Hf2WTiO8 (Cmmm)

The starting structure is that of TiO2 (P4_2/mnm), with 1/2 of the Ti replaced by Hf and 1/4 of the Ti replaced by W in one ordered arrangement.

Method
Structure relaxed by LDA in the program VASP. Relaxed separately: the machine-learned potential PET-OMat-S.

Computing times, on virtual CPUs of a shared server
Method | k-points | One run
LDA (VASP) | 6×6×5 | 2.3 min on 2 CPUs
LAK (VASP) | 6×6×5 | 2.4 min on 8 CPUs
PET-OMat-S | n/a | under 1 s on 1 CPU
One run is the wall time to compute the 12-atom cell from scratch, at fixed geometry with those k-points, plus any analysis of its bands, orbitals and charges, which differs between methods.

Structure
The crystal is orthorhombic (Cmmm). Its primitive cell in fractional coordinates:
a, b, c = 4.726, 4.726, 6.131 Å; α, β, γ = 90°, 90°, 90.78°
O 0.7036 0.7036 0
O 0.1928 0.8072 0.2549
O 0.8072 0.1928 0.2549
O 0.2964 0.2964 0
O 0.7038 0.7038 0.5
O 0.1928 0.8072 0.7451
O 0.8072 0.1928 0.7451
O 0.2962 0.2962 0.5
Ti 0 0 0
Hf 0.5 0.5 0.2461
Hf 0.5 0.5 0.7539
W 0 0 0.5

Stability
At 0 K, PET-OMat-S finds it unstable, with imaginary vibration at the zone centre (down to 259i cm⁻¹).

Properties
Method | Formation energy (eV/atom) | Volume per atom (Å³)
LDA | −3.302 | 11.41
PET-OMat-S | n/a | 12.16

It has no band gap in LDA, and the states at the Fermi level are mainly W d and Ti d.